Crystal record: Sr8Co3Ru (Pm-3m)

Sr8Co3Ru was built from Sr2Ir (Fm-3m) by replacing 25% of the Ir by Ru in an ordered pattern, then replacing Ir by Co.

Method
The geometry is from PBEsol (420 eV cutoff) under symmetry constraints. Values from the hybrid HSE06 and the machine-learned potential MACE-MPA-0 follow a separate relaxation.

Computing times, on virtual CPUs of a shared AMD EPYC server
Method | k-points | One run
PBEsol | 5×5×5 | 48 s on 1 CPU
r2SCAN | 5×5×5 | 68 s on 2 CPUs
HSE06 | 5×5×5 | 3.4 min on 16 CPUs
MACE-MPA-0 | n/a | under 1 s on 1 CPU
One run is the wall time to compute the 12-atom cell from scratch, at fixed geometry with those k-points, plus any analysis of its bands, orbitals and charges, which differs between methods.

A machine-learned potential finds that this structure, once disturbed, distorts and gains at least 16 meV per atom. HSE06 tends to make a metal's bands too wide and its moments too large, so a GGA is often nearer to measurement. Bulk Sr8Co3Ru was computed with parallel spins. At its relaxed geometry under PBEsol, the lower of two antiparallel starts ends within 15 meV per magnetic atom, so the true order is left open.

Structure
The crystal is cubic (Pm-3m). Its primitive cell in fractional coordinates:
a, b, c = 7.188, 7.188, 7.188 Å; α, β, γ = 90°, 90°, 90°
Sr 0.7524 0.2476 0.2476
Sr 0.7524 0.7524 0.7524
Sr 0.2476 0.2476 0.7524
Sr 0.2476 0.7524 0.2476
Sr 0.2476 0.7524 0.7524
Sr 0.2476 0.2476 0.2476
Sr 0.7524 0.7524 0.2476
Sr 0.7524 0.2476 0.7524
Ru 0 0 0
Co 0 0.5 0.5
Co 0.5 0 0.5
Co 0.5 0.5 0

Properties
Formation energy (eV/atom): PBEsol gives 0.574, MACE-MPA-0 gives 0.487
Spin moment per atom (μB): PBEsol gives 0.18, HSE06 gives 0.47
Volume per atom (Å³): PBEsol gives 30.96, MACE-MPA-0 gives 34.70
Bulk modulus (GPa): PBEsol gives 20, MACE-MPA-0 gives 17

It has no band gap in PBEsol, and the states at the Fermi level are mainly Co d. It has none in HSE06 either. With 6×6×6 k-points in place of 5×5×5, PBEsol gives a spin moment per atom of 0.21 μB.

Stability
At 0 K, PBEsol finds it unstable, with imaginary vibration at the zone centre (down to 44i cm⁻¹). In PBEsol it is unstable against its elements.